Relaxed structures: CoZrF6

In CoZrF6, one Zr atom in 4 was replaced by Sc, Nb or Ta. All runs used one cell of 32 atoms, in which the atoms and the lattice relaxed.

CoZrF6 (Fm-3m), spin-polarized, relaxed in r2SCAN:
{"group": "Fm-3m", "cell": {"a": 8.05}, "sites": [["Co", "4a", 0, 0, 0], ["F", "24e", 0, 0, 0.25], ["Zr", "4b", 0, 0, 0.5]]}

CoZrF6 (Fm-3m), spin-polarized, relaxed in PBEsol:
{"group": "Fm-3m", "cell": {"a": 8.024}, "sites": [["Co", "4a", 0, 0, 0], ["F", "24e", 0, 0, 0.2498], ["Zr", "4b", 0, 0, 0.5]]}

Sc substituting for Zr in CoZrF6 (Fm-3m), 1 in 4, spin-polarized, relaxed in r2SCAN:
{"group": "Pm-3m", "cell": {"a": 7.996}, "sites": [["Co", "1a", 0, 0, 0], ["Co", "3c", 0, 0.5, 0.5], ["F", "6e", 0, 0, 0.2486], ["F", "6f", 0.2464, 0.5, 0.5], ["F", "12h", 0, 0.2512, 0.5], ["Sc", "1b", 0.5, 0.5, 0.5], ["Zr", "3d", 0, 0, 0.5]]}

Sc substituting for Zr in CoZrF6 (Fm-3m), 1 in 4, spin-polarized, relaxed in PBEsol:
{"group": "Pm-3m", "cell": {"a": 7.974}, "sites": [["Co", "1a", 0, 0, 0], ["Co", "3c", 0, 0.5, 0.5], ["F", "6e", 0, 0, 0.2481], ["F", "6f", 0.2441, 0.5, 0.5], ["F", "12h", 0, 0.2504, 0.5], ["Sc", "1b", 0.5, 0.5, 0.5], ["Zr", "3d", 0, 0, 0.5]]}

Ta substituting for Zr in CoZrF6 (Fm-3m), 1 in 4, spin-polarized, relaxed in r2SCAN:
{"group": "Pm-3m", "cell": {"a": 8.069}, "sites": [["Co", "1a", 0, 0, 0], ["Co", "3c", 0, 0.5, 0.5], ["F", "6e", 0, 0, 0.2527], ["F", "6f", 0.2638, 0.5, 0.5], ["F", "12h", 0, 0.2511, 0.5], ["Ta", "1b", 0.5, 0.5, 0.5], ["Zr", "3d", 0, 0, 0.5]]}

Ta substituting for Zr in CoZrF6 (Fm-3m), 1 in 4, spin-polarized, relaxed in PBEsol:
{"group": "Pm-3m", "cell": {"a": 8.036}, "sites": [["Co", "1a", 0, 0, 0], ["Co", "3c", 0, 0.5, 0.5], ["F", "6e", 0, 0, 0.2512], ["F", "6f", 0.2621, 0.5, 0.5], ["F", "12h", 0, 0.2508, 0.5], ["Ta", "1b", 0.5, 0.5, 0.5], ["Zr", "3d", 0, 0, 0.5]]}
